Na2Li2TaO4 (C2/m)

Na2Li2TaO4 was modelled from Na2Li2IrO4 (C2/m) by replacing Ir by Ta.

We optimised the atoms and lattice with plane-wave r2SCAN in our DFT code, keeping the symmetry. For comparison we relaxed it with the machine-learned potential PET-OMat-S.

Computing times, on virtual CPUs of a shared Intel Xeon server
Method | k-points | One run
r2SCAN (our DFT code) | 11×11×11 | 4.1 min on 1 CPU
r2SCAN (VASP) | 11×11×11 | not given
TASK (VASP) | 11×11×11 | not given
r2SCAN (our DFT code, second run) | 11×11×11 | 2.1 min on 1 CPU
HSE06 (our DFT code) | 10×10×10 | 86 s on 12 CPUs
PET-OMat-S | n/a | under 1 s on 1 CPU
One run is the wall time to compute the 9-atom cell from scratch, at fixed geometry with those k-points, plus any analysis of its bands, orbitals and charges, which differs between methods.

The density of states is a broadened average over interpolated bands, and can be 20% or more from the value at the Fermi level itself. A review of the runs doubts the band gap and density of states from HSE06 (our DFT code), as a missing or small moment may come from starting with too little spin, or none.

The crystal is monoclinic (C2/m). Its primitive cell in extended XYZ format, in Å:
9
Lattice="0 -3.0529 0 -5.5708 1.5265 -0.0638 -0.8219 1.5265 -6.2018" pbc="T T T"
Li -5.31 0 -2.485
Li -1.083 0 -3.781
O -5.623 0 -4.455
O -0.769 0 -1.81
O -2.113 0 -5.585
O -4.28 0 -0.68
Na -2.563 -1.526 -1.398
Na -3.83 1.526 -4.867
Ta 0 0 0

Formation energy (eV/atom): r2SCAN gives −2.236
Volume per atom (Å³): r2SCAN gives 11.70, PET-OMat-S gives 11.99
Bulk modulus (GPa): PET-OMat-S gives 62
Density of states at E_F (states/eV per atom): r2SCAN gives 0.22

It has no band gap in r2SCAN. It has none in HSE06 either.

At 0 K, PET-OMat-S finds no imaginary vibration in a supercell of 18 atoms.